Relaxed structures: SrRuIrSe6

In SrRuIrSe6, every Ru atom was replaced by Fe or Os. Each began in the structure of SrRuIrSe6, and the atoms and the lattice relaxed within its symmetry.

SrRuIrSe6 (P312), relaxed in BLYP (VASP) (doubtful: it relaxed to a cell whose proportions differ from the given one's by over 8%):
{"group": "P312", "cell": {"a": 6.943, "c": 5.656}, "sites": [["Ir", "1f", "2/3", "1/3", 0.5], ["Ru", "1d", "1/3", "2/3", 0.5], ["Se", "6l", 0.0011, 0.3963, 0.7474], ["Sr", "1a", 0, 0, 0]]}

SrRuIrSe6 (P312), relaxed in LDA (GPAW):
{"group": "P312", "cell": {"a": 6.816, "c": 4.92}, "sites": [["Ir", "1f", "2/3", "1/3", 0.5], ["Ru", "1d", "1/3", "2/3", 0.5], ["Se", "6l", 0.0013, 0.3962, 0.7673], ["Sr", "1a", 0, 0, 0]]}

SrRuIrSe6 (P312), relaxed in OFR2 (VASP):
{"group": "P312", "cell": {"a": 6.855, "c": 5.057}, "sites": [["Ir", "1f", "2/3", "1/3", 0.5], ["Ru", "1d", "1/3", "2/3", 0.5], ["Se", "6l", 0.0011, 0.396, 0.765], ["Sr", "1a", 0, 0, 0]]}

SrFeIrSe6 (P312), spin-polarized, unstable to distortion according to a learned potential, relaxed in LDA (GPAW) (doubtful):
{"group": "P312", "cell": {"a": 6.708, "c": 4.937}, "sites": [["Fe", "1d", "1/3", "2/3", 0.5], ["Ir", "1f", "2/3", "1/3", 0.5], ["Se", "6l", 0.0123, 0.4054, 0.76], ["Sr", "1a", 0, 0, 0]]}

SrFeIrSe6 (P312), spin-polarized, unstable to distortion according to a learned potential, relaxed in r2SCAN (VASP) (doubtful):
{"group": "P312", "cell": {"a": 6.957, "c": 5.124}, "sites": [["Fe", "1d", "1/3", "2/3", 0.5], ["Ir", "1f", "2/3", "1/3", 0.5], ["Se", "6l", 0.4094, 0.0043, 0.77], ["Sr", "1a", 0, 0, 0]]}

SrFeIrSe6 (P312), spin-polarized, unstable to distortion according to a learned potential, relaxed in OFR2 (VASP):
{"group": "P312", "cell": {"a": 6.734, "c": 5.254}, "sites": [["Fe", "1d", "1/3", "2/3", 0.5], ["Ir", "1f", "2/3", "1/3", 0.5], ["Se", "6l", 0.008, 0.4071, 0.7548], ["Sr", "1a", 0, 0, 0]]}

SrFeIrSe6 (P312), spin-polarized, unstable to distortion according to a learned potential, relaxed in HSE06 (our DFT code) (doubtful):
{"group": "P312", "cell": {"a": 7.063, "c": 4.984}, "sites": [["Fe", "1d", "1/3", "2/3", 0.5], ["Ir", "1f", "2/3", "1/3", 0.5], ["Se", "6l", 0.4141, 0.0139, 0.7827], ["Sr", "1a", 0, 0, 0]]}

SrOsIrSe6 (P312), unstable to distortion according to a learned potential, relaxed in LDA (GPAW):
{"group": "P312", "cell": {"a": 6.753, "c": 5.1}, "sites": [["Ir", "1f", "2/3", "1/3", 0.5], ["Os", "1d", "1/3", "2/3", 0.5], ["Se", "6l", 0.0015, 0.3952, 0.7608], ["Sr", "1a", 0, 0, 0]]}

SrOsIrSe6 (P312), unstable to distortion according to a learned potential, relaxed in r2SCAN (VASP) (doubtful: it relaxed to a cell whose proportions differ from the given one's by over 8%):
{"group": "P312", "cell": {"a": 6.735, "c": 5.634}, "sites": [["Ir", "1f", "2/3", "1/3", 0.5], ["Os", "1d", "1/3", "2/3", 0.5], ["Se", "6l", 0.0013, 0.3971, 0.7442], ["Sr", "1a", 0, 0, 0]]}

SrOsIrSe6 (P312), unstable to distortion according to a learned potential, relaxed in OFR2 (VASP):
{"group": "P312", "cell": {"a": 6.77, "c": 5.322}, "sites": [["Ir", "1f", "2/3", "1/3", 0.5], ["Os", "1d", "1/3", "2/3", 0.5], ["Se", "6l", 0.0012, 0.3951, 0.7552], ["Sr", "1a", 0, 0, 0]]}

SrOsIrSe6 (P312), unstable to distortion according to a learned potential, relaxed in HSE06 (our DFT code):
{"group": "P312", "cell": {"a": 6.912, "c": 4.929}, "sites": [["Ir", "1f", "2/3", "1/3", 0.5], ["Os", "1d", "1/3", "2/3", 0.5], ["Se", "6l", 0.0015, 0.397, 0.7704], ["Sr", "1a", 0, 0, 0]]}
